Relaxed structures: SrRuPF

Films of SrRuPF were cut with (100) or (101) faces. Each has the bulk's composition, and bare surfaces. Indices refer to the conventional cell of the ordered crystal (P4/nmm). The in-plane lattice was held at the bulk's, and all atoms relaxed.

SrRuPF (P4/nmm), relaxed in PBEsol:
{"group": "P4/nmm", "origin": 2, "cell": {"a": 4.011, "c": 8.499}, "sites": [["F", "2b", 0.25, 0.75, 0.5], ["P", "2c", 0.25, 0.25, 0.1369], ["Ru", "2a", 0.25, 0.75, 0], ["Sr", "2c", 0.25, 0.25, 0.665]]}

The (100) surface of SrRuPF (P4/nmm), 14.0 Å film, relaxed in r2SCAN:
28
Lattice="4.0306 0 0 0 8.6068 0 0 0 25.0328" pbc="T T F"
F 2.015 4.533 6.379
P 0 1.006 6.496
Sr 0 5.797 6.529
Ru 2.015 0.008 6.601
Sr 2.015 2.911 8.325
F 0 4.292 8.417
Ru 0 8.595 8.534
P 2.015 7.404 8.559
F 2.015 4.252 10.448
Ru 2.015 0.007 10.529
P 0 1.174 10.528
Sr 0 5.677 10.493
Sr 2.015 2.877 12.516
F 0 4.291 12.516
P 2.015 7.416 12.516
Ru 0 8.593 12.516
Ru 2.015 0.007 14.504
P 0 1.174 14.504
Sr 0 5.677 14.54
F 2.015 4.252 14.585
P 2.015 7.404 16.474
Ru 0 8.595 16.499
F 0 4.292 16.616
Sr 2.015 2.911 16.708
Ru 2.015 0.008 18.432
P 0 1.006 18.537
Sr 0 5.797 18.504
F 2.015 4.533 18.654

The (100) surface of SrRuPF (P4/nmm), 14.0 Å film, relaxed in PBEsol:
28
Lattice="4.0109 0 0 0 8.499 0 0 0 25.0328" pbc="T T F"
F 2.005 4.475 6.4
P 0 0.999 6.507
Ru 2.005 0.007 6.624
Sr 0 5.723 6.562
Sr 2.005 2.867 8.35
F 0 4.234 8.436
Ru 0 8.489 8.549
P 2.005 7.296 8.574
Ru 2.005 0.006 10.535
P 0 1.177 10.535
F 2.005 4.201 10.459
Sr 0 5.611 10.503
Sr 2.005 2.84 12.516
F 0 4.24 12.516
P 2.005 7.311 12.516
Ru 0 8.489 12.516
Ru 2.005 0.006 14.497
P 0 1.177 14.498
Sr 0 5.611 14.53
F 2.005 4.201 14.574
P 2.005 7.296 16.459
Ru 0 8.489 16.484
F 0 4.234 16.597
Sr 2.005 2.867 16.682
Ru 2.005 0.007 18.409
P 0 0.999 18.525
Sr 0 5.723 18.471
F 2.005 4.475 18.633

The (101) surface of SrRuPF (P4/nmm), 14.5 Å film, relaxed in r2SCAN:
32
Lattice="9.5038 0 0 0 4.0306 0 0 0 26.6894" pbc="T T F"
P 7.698 0 6.561
F 3.926 0 6.936
Ru 8.558 2.015 7.083
Sr 5.176 2.015 7.502
Sr 1.753 0 8.131
F 2.999 2.015 8.69
Ru 7.752 0 8.835
P 8.82 2.015 9.362
P 5.821 0 10.132
F 2.15 0 10.546
Ru 6.873 2.015 10.625
Sr 3.431 2.015 11.171
Sr 0.016 0 11.834
Ru 6.037 0 12.444
F 1.312 2.015 12.428
P 7.097 2.015 12.938
P 4.123 0 13.751
Ru 5.183 2.015 14.245
F 0.405 0 14.261
Sr 1.7 2.015 14.855
Sr 7.789 0 15.518
Ru 4.347 0 16.064
F 9.07 2.015 16.143
P 5.399 2.015 16.557
P 2.399 0 17.328
Ru 3.467 2.015 17.854
F 8.221 0 17.999
Sr 9.467 2.015 18.558
Sr 6.044 0 19.187
Ru 2.662 0 19.607
F 7.294 2.015 19.753
P 3.522 2.015 20.128

The (101) surface of SrRuPF (P4/nmm), 14.5 Å film, relaxed in PBEsol:
32
Lattice="9.3979 0 0 0 4.0109 0 0 0 26.6894" pbc="T T F"
P 7.649 0 6.585
F 3.923 0 6.97
Ru 8.497 2.005 7.116
Sr 5.155 2.005 7.549
Sr 1.765 0 8.163
F 2.99 2.005 8.718
Ru 7.691 0 8.858
P 8.759 2.005 9.388
P 5.759 0 10.142
F 2.141 0 10.563
Ru 6.813 2.005 10.639
Sr 3.409 2.005 11.187
Sr 0.021 0 11.842
Ru 5.974 0 12.448
F 1.302 2.005 12.433
P 7.034 2.005 12.945
P 4.061 0 13.744
Ru 5.121 2.005 14.241
F 0.395 0 14.256
Sr 1.676 2.005 14.847
Sr 7.686 0 15.502
Ru 4.282 0 16.05
F 8.953 2.005 16.127
P 5.336 2.005 16.548
P 2.336 0 17.301
Ru 3.404 2.005 17.831
F 8.105 0 17.971
Sr 9.33 2.005 18.527
Sr 5.94 0 19.14
Ru 2.598 0 19.574
F 7.171 2.005 19.72
P 3.445 2.005 20.104
